Relaxed structures: Cd6S2SeTe3

Biaxial strain was applied to Cd6S2SeTe3 in the (10-10) plane. Positive strain is tensile. Indices refer to the conventional cell of the ordered crystal (P3m1). The atoms and the rest of the lattice relaxed, so that the only stress is the imposed one.

Cd6S2SeTe3 (P3m1), relaxed in HSE06 (VASP):
{"group": "P3m1", "cell": {"a": 4.428, "c": 21.772}, "sites": [["Cd", "1a", 0, 0, 0.0009], ["Cd", "1a", 0, 0, 0.5109], ["Cd", "1b", "1/3", "2/3", 0.1812], ["Cd", "1b", "1/3", "2/3", 0.6592], ["Cd", "1c", "2/3", "1/3", 0.33], ["Cd", "1c", "2/3", "1/3", 0.8199], ["S", "1a", 0, 0, 0.6278], ["S", "1b", "1/3", "2/3", 0.2981], ["Se", "1b", "1/3", "2/3", 0.7816], ["Te", "1a", 0, 0, 0.1303], ["Te", "1c", "2/3", "1/3", 0.4601], ["Te", "1c", "2/3", "1/3", 0.9501]]}

Cd6S2SeTe3 (P3m1), relaxed in SOGGA11 (VASP):
{"group": "P3m1", "cell": {"a": 4.558, "c": 22.475}, "sites": [["Cd", "1a", 0, 0, 0.0007], ["Cd", "1a", 0, 0, 0.511], ["Cd", "1b", "1/3", "2/3", 0.1805], ["Cd", "1b", "1/3", "2/3", 0.6605], ["Cd", "1c", "2/3", "1/3", 0.3301], ["Cd", "1c", "2/3", "1/3", 0.8207], ["S", "1a", 0, 0, 0.6272], ["S", "1b", "1/3", "2/3", 0.2969], ["Se", "1b", "1/3", "2/3", 0.7823], ["Te", "1a", 0, 0, 0.1296], ["Te", "1c", "2/3", "1/3", 0.4601], ["Te", "1c", "2/3", "1/3", 0.9505]]}

Cd6S2SeTe3 (P3m1), -0.8% biaxial strain in the (10-10) plane, relaxed in HSE06 (VASP):
{"group": "Cm", "cell": {"a": 7.73, "b": 4.393, "c": 21.599, "beta": 90.42}, "sites": [["Cd", "2a", 0.1656, 0.5, 0.8195], ["Cd", "2a", 0.1668, 0.5, 0.3296], ["Cd", "2a", 0.3327, 0, 0.1811], ["Cd", "2a", 0.3332, 0, 0.6589], ["Cd", "2a", 0.4989, 0.5, 0.0005], ["Cd", "2a", 0.4989, 0.5, 0.5107], ["S", "2a", 0.0008, 0, 0.6282], ["S", "2a", 0.3344, 0, 0.2986], ["Se", "2a", 0.3336, 0, 0.7818], ["Te", "2a", 0.0009, 0, 0.1305], ["Te", "2a", 0.1671, 0.5, 0.9502], ["Te", "2a", 0.1671, 0.5, 0.4604]]}

Cd6S2SeTe3 (P3m1), -0.8% biaxial strain in the (10-10) plane, relaxed in PBEsol (GPAW):
{"group": "Cm", "cell": {"a": 7.637, "b": 4.336, "c": 21.31, "beta": 90.44}, "sites": [["Cd", "2a", 0.1653, 0.5, 0.8192], ["Cd", "2a", 0.167, 0.5, 0.3295], ["Cd", "2a", 0.3329, 0, 0.1815], ["Cd", "2a", 0.3331, 0, 0.6581], ["Cd", "2a", 0.4983, 0.5, 0.0008], ["Cd", "2a", 0.4988, 0.5, 0.5109], ["S", "2a", 0.001, 0, 0.6286], ["S", "2a", 0.3348, 0, 0.299], ["Se", "2a", 0.3335, 0, 0.7816], ["Te", "2a", 0.0013, 0, 0.1306], ["Te", "2a", 0.1667, 0.5, 0.95], ["Te", "2a", 0.1672, 0.5, 0.4603]]}

Cd6S2SeTe3 (P3m1), -0.8% biaxial strain in the (10-10) plane, relaxed in r2SCAN (VASP):
{"group": "Cm", "cell": {"a": 7.732, "b": 4.391, "c": 21.557, "beta": 90.46}, "sites": [["Cd", "2a", 0.1652, 0.5, 0.819], ["Cd", "2a", 0.167, 0.5, 0.3295], ["Cd", "2a", 0.333, 0, 0.1814], ["Cd", "2a", 0.3332, 0, 0.6584], ["Cd", "2a", 0.4986, 0.5, 0.0005], ["Cd", "2a", 0.4989, 0.5, 0.511], ["S", "2a", 0.001, 0, 0.6286], ["S", "2a", 0.3347, 0, 0.299], ["Se", "2a", 0.3334, 0, 0.7815], ["Te", "2a", 0.0012, 0, 0.1307], ["Te", "2a", 0.1668, 0.5, 0.9499], ["Te", "2a", 0.1672, 0.5, 0.4605]]}

Cd6S2SeTe3 (P3m1), -0.8% biaxial strain in the (10-10) plane, relaxed in SOGGA11 (VASP):
{"group": "Cm", "cell": {"a": 7.947, "b": 4.521, "c": 22.294, "beta": 90.36}, "sites": [["Cd", "2a", 0.166, 0.5, 0.8204], ["Cd", "2a", 0.1671, 0.5, 0.3299], ["Cd", "2a", 0.3326, 0, 0.1804], ["Cd", "2a", 0.3337, 0, 0.6602], ["Cd", "2a", 0.4988, 0.5, 0.5108], ["Cd", "2a", 0.4991, 0.5, 0.0005], ["S", "2a", 0.0006, 0, 0.6275], ["S", "2a", 0.334, 0, 0.2972], ["Se", "2a", 0.3337, 0, 0.7825], ["Te", "2a", 0.0006, 0, 0.1299], ["Te", "2a", 0.1668, 0.5, 0.4602], ["Te", "2a", 0.1671, 0.5, 0.9506]]}

Cd6S2SeTe3 (P3m1), -1.6% biaxial strain in the (10-10) plane, relaxed in HSE06 (VASP):
{"group": "Cm", "cell": {"a": 7.793, "b": 4.357, "c": 21.425, "beta": 90.86}, "sites": [["Cd", "2a", 0.1644, 0.5, 0.819], ["Cd", "2a", 0.1671, 0.5, 0.3293], ["Cd", "2a", 0.3322, 0, 0.1809], ["Cd", "2a", 0.3331, 0, 0.6585], ["Cd", "2a", 0.4974, 0.5, 0.0002], ["Cd", "2a", 0.4979, 0.5, 0.5106], ["S", "2a", 0.0018, 0, 0.6286], ["S", "2a", 0.3356, 0, 0.299], ["Se", "2a", 0.3338, 0, 0.782], ["Te", "2a", 0.0019, 0, 0.1308], ["Te", "2a", 0.1671, 0.5, 0.9503], ["Te", "2a", 0.1676, 0.5, 0.4606]]}

Cd6S2SeTe3 (P3m1), -1.6% biaxial strain in the (10-10) plane, relaxed in PBEsol (GPAW):
{"group": "Cm", "cell": {"a": 7.702, "b": 4.301, "c": 21.139, "beta": 90.88}, "sites": [["Cd", "2a", 0.164, 0.5, 0.8186], ["Cd", "2a", 0.1673, 0.5, 0.3291], ["Cd", "2a", 0.3324, 0, 0.1814], ["Cd", "2a", 0.3329, 0, 0.6576], ["Cd", "2a", 0.4967, 0.5, 0.0005], ["Cd", "2a", 0.4976, 0.5, 0.5108], ["S", "2a", 0.0021, 0, 0.6291], ["S", "2a", 0.3363, 0, 0.2996], ["Se", "2a", 0.3337, 0, 0.7818], ["Te", "2a", 0.0025, 0, 0.1309], ["Te", "2a", 0.1668, 0.5, 0.9501], ["Te", "2a", 0.1676, 0.5, 0.4606]]}

Cd6S2SeTe3 (P3m1), -1.6% biaxial strain in the (10-10) plane, relaxed in r2SCAN (VASP):
{"group": "Cm", "cell": {"a": 7.798, "b": 4.356, "c": 21.384, "beta": 90.92}, "sites": [["Cd", "2a", 0.164, 0.5, 0.8185], ["Cd", "2a", 0.1673, 0.5, 0.3291], ["Cd", "2a", 0.3326, 0, 0.1812], ["Cd", "2a", 0.333, 0, 0.658], ["Cd", "2a", 0.4968, 0.5, 0.0002], ["Cd", "2a", 0.4978, 0.5, 0.5109], ["S", "2a", 0.002, 0, 0.6291], ["S", "2a", 0.3362, 0, 0.2995], ["Se", "2a", 0.3336, 0, 0.7818], ["Te", "2a", 0.0024, 0, 0.131], ["Te", "2a", 0.1666, 0.5, 0.95], ["Te", "2a", 0.1677, 0.5, 0.4607]]}

Cd6S2SeTe3 (P3m1), -1.6% biaxial strain in the (10-10) plane, relaxed in SOGGA11 (VASP):
{"group": "Cm", "cell": {"a": 8.002, "b": 4.485, "c": 22.114, "beta": 90.73}, "sites": [["Cd", "2a", 0.1648, 0.5, 0.82], ["Cd", "2a", 0.1677, 0.5, 0.3296], ["Cd", "2a", 0.3321, 0, 0.1803], ["Cd", "2a", 0.3339, 0, 0.6598], ["Cd", "2a", 0.4979, 0.5, 0.0002], ["Cd", "2a", 0.4979, 0.5, 0.5106], ["S", "2a", 0.0012, 0, 0.6278], ["S", "2a", 0.335, 0, 0.2977], ["Se", "2a", 0.3337, 0, 0.7827], ["Te", "2a", 0.0014, 0, 0.1301], ["Te", "2a", 0.1672, 0.5, 0.9507], ["Te", "2a", 0.1672, 0.5, 0.4604]]}

Cd6S2SeTe3 (P3m1), -2.4% biaxial strain in the (10-10) plane, relaxed in HSE06 (VASP):
{"group": "Cm", "cell": {"a": 7.859, "b": 4.322, "c": 21.247, "beta": 91.29}, "sites": [["Cd", "2a", 0.1627, 0.5, 0.8185], ["Cd", "2a", 0.1682, 0.5, 0.329], ["Cd", "2a", 0.3322, 0, 0.1808], ["Cd", "2a", 0.3329, 0, 0.6581], ["Cd", "2a", 0.4953, 0.5, 0.9999], ["Cd", "2a", 0.4966, 0.5, 0.5104], ["S", "2a", 0.0026, 0, 0.6291], ["S", "2a", 0.3376, 0, 0.2995], ["Se", "2a", 0.3336, 0, 0.7823], ["Te", "2a", 0.0035, 0, 0.1311], ["Te", "2a", 0.1666, 0.5, 0.9504], ["Te", "2a", 0.168, 0.5, 0.4609]]}

Cd6S2SeTe3 (P3m1), -2.4% biaxial strain in the (10-10) plane, relaxed in PBEsol (GPAW):
{"group": "Cm", "cell": {"a": 7.771, "b": 4.266, "c": 20.964, "beta": 91.39}, "sites": [["Cd", "2a", 0.1621, 0.5, 0.8179], ["Cd", "2a", 0.1685, 0.5, 0.3287], ["Cd", "2a", 0.3324, 0, 0.6571], ["Cd", "2a", 0.3328, 0, 0.1813], ["Cd", "2a", 0.4945, 0.5, 0.0001], ["Cd", "2a", 0.4963, 0.5, 0.5107], ["S", "2a", 0.003, 0, 0.6297], ["S", "2a", 0.3386, 0, 0.3002], ["Se", "2a", 0.3333, 0, 0.782], ["Te", "2a", 0.0044, 0, 0.1312], ["Te", "2a", 0.1662, 0.5, 0.9502], ["Te", "2a", 0.1679, 0.5, 0.4609]]}

Cd6S2SeTe3 (P3m1), -2.4% biaxial strain in the (10-10) plane, relaxed in r2SCAN (VASP):
{"group": "Cm", "cell": {"a": 7.866, "b": 4.32, "c": 21.206, "beta": 91.39}, "sites": [["Cd", "2a", 0.1623, 0.5, 0.8179], ["Cd", "2a", 0.1681, 0.5, 0.3287], ["Cd", "2a", 0.3326, 0, 0.6576], ["Cd", "2a", 0.3326, 0, 0.1811], ["Cd", "2a", 0.495, 0.5, 0.9998], ["Cd", "2a", 0.4966, 0.5, 0.5107], ["S", "2a", 0.0029, 0, 0.6296], ["S", "2a", 0.338, 0, 0.3001], ["Se", "2a", 0.3334, 0, 0.782], ["Te", "2a", 0.0039, 0, 0.1313], ["Te", "2a", 0.1665, 0.5, 0.9501], ["Te", "2a", 0.168, 0.5, 0.4611]]}

Cd6S2SeTe3 (P3m1), -2.4% biaxial strain in the (10-10) plane, relaxed in SOGGA11 (VASP):
{"group": "Cm", "cell": {"a": 8.061, "b": 4.448, "c": 21.93, "beta": 91.11}, "sites": [["Cd", "2a", 0.1634, 0.5, 0.8195], ["Cd", "2a", 0.1688, 0.5, 0.3294], ["Cd", "2a", 0.3318, 0, 0.1802], ["Cd", "2a", 0.3342, 0, 0.6595], ["Cd", "2a", 0.4961, 0.5, 0.9999], ["Cd", "2a", 0.497, 0.5, 0.5104], ["S", "2a", 0.0019, 0, 0.6283], ["S", "2a", 0.3363, 0, 0.2981], ["Se", "2a", 0.3336, 0, 0.7829], ["Te", "2a", 0.0024, 0, 0.1303], ["Te", "2a", 0.1668, 0.5, 0.9507], ["Te", "2a", 0.1678, 0.5, 0.4607]]}

Cd6S2SeTe3 (P3m1), -2.4% biaxial strain in the (10-10) plane, other dimensions held, relaxed in HSE06 (VASP):
{"group": "Cm", "cell": {"a": 7.67, "b": 4.322, "c": 21.251, "beta": 90.0}, "sites": [["Cd", "2a", 0.1627, 0.5, 0.1813], ["Cd", "2a", 0.1663, 0.5, 0.6708], ["Cd", "2a", 0.3322, 0, 0.3419], ["Cd", "2a", 0.3335, 0, 0.8186], ["Cd", "2a", 0.4962, 0.5, 0.9995], ["Cd", "2a", 0.4988, 0.5, 0.489], ["S", "2a", 0.0017, 0, 0.371], ["S", "2a", 0.3359, 0, 0.7005], ["Se", "2a", 0.3328, 0, 0.2183], ["Te", "2a", 0.0039, 0, 0.8693], ["Te", "2a", 0.1668, 0.5, 0.0502], ["Te", "2a", 0.1693, 0.5, 0.5396]]}

Cd6S2SeTe3 (P3m1), -2.4% biaxial strain in the (10-10) plane, other dimensions held, relaxed in PBEsol (GPAW):
{"group": "Cm", "cell": {"a": 7.57, "b": 4.266, "c": 20.966, "beta": 90.0}, "sites": [["Cd", "2a", 0.1623, 0.5, 0.1816], ["Cd", "2a", 0.166, 0.5, 0.6711], ["Cd", "2a", 0.3319, 0, 0.3428], ["Cd", "2a", 0.3337, 0, 0.818], ["Cd", "2a", 0.4966, 0.5, 0.9993], ["Cd", "2a", 0.4985, 0.5, 0.4887], ["S", "2a", 0.0017, 0, 0.3705], ["S", "2a", 0.3358, 0, 0.6999], ["Se", "2a", 0.3326, 0, 0.2186], ["Te", "2a", 0.0044, 0, 0.8693], ["Te", "2a", 0.1673, 0.5, 0.0505], ["Te", "2a", 0.1691, 0.5, 0.5398]]}

Cd6S2SeTe3 (P3m1), -2.4% biaxial strain in the (10-10) plane, other dimensions held, relaxed in r2SCAN (VASP):
{"group": "Cm", "cell": {"a": 7.667, "b": 4.32, "c": 21.209, "beta": 90.0}, "sites": [["Cd", "2a", 0.1624, 0.5, 0.1817], ["Cd", "2a", 0.166, 0.5, 0.671], ["Cd", "2a", 0.332, 0, 0.3424], ["Cd", "2a", 0.3339, 0, 0.8182], ["Cd", "2a", 0.4963, 0.5, 0.9995], ["Cd", "2a", 0.4986, 0.5, 0.4887], ["S", "2a", 0.0017, 0, 0.3705], ["S", "2a", 0.3358, 0, 0.7], ["Se", "2a", 0.3326, 0, 0.2186], ["Te", "2a", 0.0044, 0, 0.8692], ["Te", "2a", 0.167, 0.5, 0.0505], ["Te", "2a", 0.1692, 0.5, 0.5396]]}

Cd6S2SeTe3 (P3m1), -2.4% biaxial strain in the (10-10) plane, other dimensions held, relaxed in SOGGA11 (VASP):
{"group": "Cm", "cell": {"a": 7.894, "b": 4.448, "c": 21.934, "beta": 90.0}, "sites": [["Cd", "2a", 0.1632, 0.5, 0.1804], ["Cd", "2a", 0.1667, 0.5, 0.6705], ["Cd", "2a", 0.3328, 0, 0.3406], ["Cd", "2a", 0.333, 0, 0.8191], ["Cd", "2a", 0.4968, 0.5, 0.9996], ["Cd", "2a", 0.4989, 0.5, 0.4892], ["S", "2a", 0.0013, 0, 0.3718], ["S", "2a", 0.3353, 0, 0.7017], ["Se", "2a", 0.333, 0, 0.2176], ["Te", "2a", 0.0031, 0, 0.8699], ["Te", "2a", 0.167, 0.5, 0.0498], ["Te", "2a", 0.169, 0.5, 0.5398]]}
